Relaxed structures: In2Al4AsPSb4

Shear strain was applied to In2Al4AsPSb4 between [1-100] and [11-20]. The strain is the decrease of the right angle between them, in hundredths of a radian. Indices refer to the conventional cell of the ordered crystal (P3m1). Only the atoms relaxed in the strained cells.

In2Al4AsPSb4 (P3m1), +1.12% shear strain between [1-100] and [11-20], relaxed in PBE (VASP):
12
Lattice="3.7809 2.197 0 -3.7565 2.1547 0 0 0 21.4704" pbc="T T T"
Sb 0.025 4.344 2.462
In -1.243 2.177 3.633
Sb -1.244 2.162 6.476
Al 1.268 2.185 7.396
Sb 1.268 2.177 10.087
Al 0 0.003 11.027
P -0.001 0.001 13.414
Al -1.245 2.169 14.034
Sb -1.244 2.166 16.716
In 1.268 2.194 17.88
As 1.268 2.179 20.556
Al 0 0 21.246

In2Al4AsPSb4 (P3m1), +2.25% shear strain between [1-100] and [11-20], relaxed in PBE (VASP):
12
Lattice="3.7932 2.2182 0 -3.7442 2.1335 0 0 0 21.4704" pbc="T T T"
Sb 0.052 4.34 2.461
In -1.229 2.177 3.633
Sb -1.231 2.149 6.476
Al 1.281 2.195 7.396
Sb 1.281 2.179 10.087
Al -0.001 0.006 11.027
P -0.002 0.001 13.414
Al -1.234 2.162 14.033
Sb -1.231 2.156 16.715
In 1.281 2.21 17.881
As 1.279 2.183 20.556
Al -0.001 0.001 21.245

In2Al4AsPSb4 (P3m1), +3.38% shear strain between [1-100] and [11-20], relaxed in PBE (VASP):
12
Lattice="3.8055 2.2395 0 -3.7319 2.1122 0 0 0 21.4704" pbc="T T T"
Sb 0.079 4.336 2.461
In -1.214 2.178 3.634
Sb -1.219 2.135 6.476
Al 1.292 2.205 7.397
Sb 1.293 2.181 10.087
Al -0.001 0.01 11.027
P 3.803 2.24 13.414
Al -1.224 2.155 14.032
Sb -1.218 2.145 16.715
In 1.294 2.226 17.882
As 1.292 2.186 20.557
Al -0.002 0.001 21.243
